Relaxed structures: BaSrTi2O6

One point defect at a time was put into BaSrTi2O6: O vacancy (site 2 of 4); Ti vacancy (site 1 of 2); Ti vacancy (site 2 of 2). The perfect cell has 30 atoms. Its lattice was held, and the atoms relaxed.

A neutral Ti vacancy (site 2 of 2) in BaSrTi2O6 (Cm), 30-atom cell, spin-polarized, relaxed in PBEsol (Quantum ESPRESSO):
29
Lattice="-5.5876 0 -0.0047 0.0252 0 -7.8826 -2.7938 -8.3669 -0.0023" pbc="T T T"
O -2.796 0 -7.86
Sr -5.598 -5.693 -7.799
Sr -2.804 -2.674 -7.797
Sr -0.006 0 -7.751
O -7.084 -6.864 -6.033
O -4.123 -6.865 -6.034
O -4.29 -1.503 -6.031
O -1.329 -1.501 -6.031
Ti -2.81 -5.576 -5.925
O -4.21 -4.186 -5.926
O -1.416 -4.181 -5.924
Ti -5.603 -2.791 -5.928
Ba -5.61 -5.686 -3.98
Ba -2.816 -2.681 -3.978
Ba -0.024 0 -4.021
O -2.817 -5.596 -3.913
O -5.611 -2.771 -3.916
O -2.82 0 -3.701
O -4.218 -4.182 -1.979
O -1.424 -4.185 -1.977
Ti -2.821 -5.546 -1.906
Ti -5.615 -2.821 -1.908
Ti -2.822 0 -1.892
O -7.026 -6.958 -1.822
O -4.207 -6.957 -1.823
O -4.232 -1.409 -1.82
O -1.413 -1.41 -1.821
O -2.829 -5.414 -0.024
O -5.623 -2.953 -0.026
